Crystal record: TaCuIrCo (Pmmm)

This crystal was built from TaRuIrCo (Pmmm; itself made from TaCo3 by substitution) by replacing Ru by Cu.

Method
PBE: plane-wave DFT (Quantum ESPRESSO), gave the structure
PET-OMat-S: machine-learned potential, relaxed for itself

Computing times, on virtual CPUs of a shared server
Method | k-points | One run
PBE (Quantum ESPRESSO) | 9×9×9 | 2.1 min on 4 CPUs
PET-OMat-S | n/a | under 1 s on 1 CPU
One run is the wall time to compute the 4-atom cell from scratch, at fixed geometry with those k-points, plus any analysis of its bands, orbitals and charges, which differs between methods.

The density of states is a broadened average over interpolated bands, and can be 20% or more from the value at the Fermi level itself. The orbitals' densities at the program's own Fermi level add up to more than the PBE density of states. Two such values in three are over 10% too low, and some by half. The properties listed below are for a state with no moment on Co. The Fermi velocity is from interpolated bands, which at times puts it 10 to 20% too low.

Structure
{"space_group": "Pmmm (No. 47)", "abc_angstrom": [3.559, 3.853, 3.955], "angles": [90, 90, 90], "sites": [["Co", "1f", 0.5, 0.5, 0], ["Cu", "1g", 0, 0.5, 0.5], ["Ta", "1a", 0, 0, 0], ["Ir", "1d", 0.5, 0, 0.5]]}

Properties
Property | PBE | PET-OMat-S
Formation energy (eV/atom) | −0.271 | −0.278
Volume per atom (Å³) | 13.56 | 13.60
Bulk modulus (GPa) | n/a | 237
Density of states at E_F (states/eV per atom) | 0.21 | n/a
Mean Fermi velocity (10⁵ m/s) | 4.3 | n/a

It has no band gap in PBE.

Stability
At 0 K, PET-OMat-S finds no imaginary vibration in a supercell of 32 atoms.